Relaxed structures: PbSn4Se5

Films of PbSn4Se5 with (100) faces were cut to different thicknesses. Each has the bulk's composition, and bare surfaces. Indices refer to the conventional cell of the ordered crystal (C2/m). On the cubic axes of the simpler crystal in which Sn and Pb aren't told apart, (100) is of the type {211}. The in-plane lattice was held at the bulk's, and all atoms relaxed.

The (100) surface of PbSn4Se5 (C2/m), 6.1 Å film, relaxed in r2SCAN (doubtful: the cells may differ in a second way, such as a distortion that only some of them made, so their differences needn't come from the stated change):
10
Lattice="10.4802 0 0 0 4.2776 0 0 0 17.9266" pbc="T T F"
Se 5.111 2.139 6.49
Sn 10.385 2.139 6.977
Sn 6.72 0 7.138
Se 1.357 0 8.092
Pb 3.492 2.139 8.963
Se 8.732 2.139 8.963
Se 5.627 0 9.835
Sn 0.264 0 10.789
Sn 7.079 2.139 10.95
Se 1.872 2.139 11.436

The (100) surface of PbSn4Se5 (C2/m), 6.1 Å film, relaxed in PBEsol (doubtful: the cells may differ in a second way, such as a distortion that only some of them made, so their differences needn't come from the stated change):
10
Lattice="10.3523 0 0 0 4.2275 0 0 0 17.9266" pbc="T T F"
Se 5.136 2.114 6.569
Sn 10.229 2.114 6.928
Sn 6.753 0 7.238
Se 1.33 0 8.044
Pb 3.449 2.114 8.963
Se 8.625 2.114 8.963
Se 5.568 0 9.883
Sn 0.145 0 10.688
Sn 7.021 2.114 10.998
Se 1.763 2.114 11.357

The (100) surface of PbSn4Se5 (C2/m), 12.2 Å film, relaxed in r2SCAN (doubtful: the cells may differ in a second way, such as a distortion that only some of them made, so their differences needn't come from the stated change):
20
Lattice="10.4802 0 0 0 4.2776 0 0 0 24.03" pbc="T T F"
Se 5.683 2.139 6.072
Sn 9.796 2.139 7.115
Sn 6.96 0 7.185
Se 0.967 0 7.869
Pb 3.72 2.139 8.336
Se 5.355 0 9.421
Se 8.73 2.139 9.629
Sn 10.383 0 10.472
Se 2.382 2.139 11.171
Sn 6.703 2.139 11.788
Sn 3.772 0 12.242
Se 8.094 0 12.859
Sn 0.092 2.139 13.557
Se 1.745 0 14.401
Se 5.12 2.139 14.609
Pb 6.755 0 15.694
Se 9.508 2.139 16.161
Sn 3.516 2.139 16.844
Sn 0.679 0 16.915
Se 4.793 0 17.958

The (100) surface of PbSn4Se5 (C2/m), 12.2 Å film, relaxed in PBEsol (doubtful: the cells may differ in a second way, such as a distortion that only some of them made, so their differences needn't come from the stated change):
20
Lattice="10.3523 0 0 0 4.2275 0 0 0 24.03" pbc="T T F"
Se 5.81 2.114 6.27
Sn 9.813 2.114 7.223
Sn 7.087 0 7.405
Se 1.129 0 8.007
Pb 3.762 2.114 8.441
Se 5.405 0 9.598
Se 8.693 2.114 9.689
Sn 0.019 0 10.59
Se 2.341 2.114 11.163
Sn 6.599 2.114 11.721
Sn 3.748 0 12.309
Se 8.006 0 12.867
Sn 10.328 2.114 13.44
Se 1.654 0 14.341
Se 4.942 2.114 14.432
Pb 6.585 0 15.589
Se 9.219 2.114 16.023
Sn 3.26 2.114 16.625
Sn 0.534 0 16.807
Se 4.537 0 17.76

The (100) surface of PbSn4Se5 (C2/m), 18.3 Å film, relaxed in r2SCAN (doubtful: the cells may differ in a second way, such as a distortion that only some of them made, so their differences needn't come from the stated change):
30
Lattice="10.4802 0 0 0 4.2776 0 0 0 30.1333" pbc="T T F"
Se 5.196 2.139 6.4
Sn 10.128 2.139 6.685
Se 1.291 0 7.394
Sn 6.672 0 7.354
Pb 3.525 2.139 8.674
Se 8.771 2.139 9.049
Se 5.271 0 9.85
Sn 10.406 0 10.058
Sn 6.942 2.139 11.443
Se 1.74 2.139 11.506
Se 8.675 0 12.522
Sn 3.378 0 12.566
Se 5.198 2.139 13.794
Sn 10.479 2.139 13.787
Se 1.743 0 15.067
Pb 6.983 0 15.067
Sn 3.488 2.139 16.347
Se 8.769 2.139 16.34
Sn 0.108 0 17.567
Se 5.292 0 17.611
Se 1.746 2.139 18.627
Sn 7.025 2.139 18.69
Sn 3.561 0 20.075
Se 8.696 0 20.283
Se 5.196 2.139 21.084
Pb 10.442 2.139 21.46
Se 2.195 0 22.739
Sn 7.295 0 22.78
Sn 3.838 2.139 23.449
Se 8.771 2.139 23.733

The (100) surface of PbSn4Se5 (C2/m), 18.3 Å film, relaxed in PBEsol (doubtful: the cells may differ in a second way, such as a distortion that only some of them made, so their differences needn't come from the stated change):
30
Lattice="10.3523 0 0 0 4.2275 0 0 0 30.1333" pbc="T T F"
Se 5.255 2.114 6.539
Sn 9.986 2.114 6.829
Se 1.308 0 7.535
Sn 6.733 0 7.515
Pb 3.507 2.114 8.75
Se 8.621 2.114 9.175
Se 5.246 0 9.994
Sn 10.325 0 10.172
Se 1.739 2.114 11.465
Sn 6.87 2.114 11.492
Sn 3.372 0 12.571
Se 8.602 0 12.591
Sn 0.004 2.114 13.818
Se 5.091 2.114 13.835
Se 1.722 0 15.067
Pb 6.898 0 15.067
Sn 3.44 2.114 16.315
Se 8.705 2.114 16.298
Se 5.194 0 17.542
Sn 0.072 0 17.562
Sn 6.927 2.114 18.641
Se 1.705 2.114 18.668
Sn 3.471 0 19.962
Se 8.55 0 20.139
Se 5.175 2.114 20.958
Pb 10.289 2.114 21.383
Se 2.136 0 22.598
Sn 7.063 0 22.618
Sn 3.81 2.114 23.304
Se 8.541 2.114 23.594
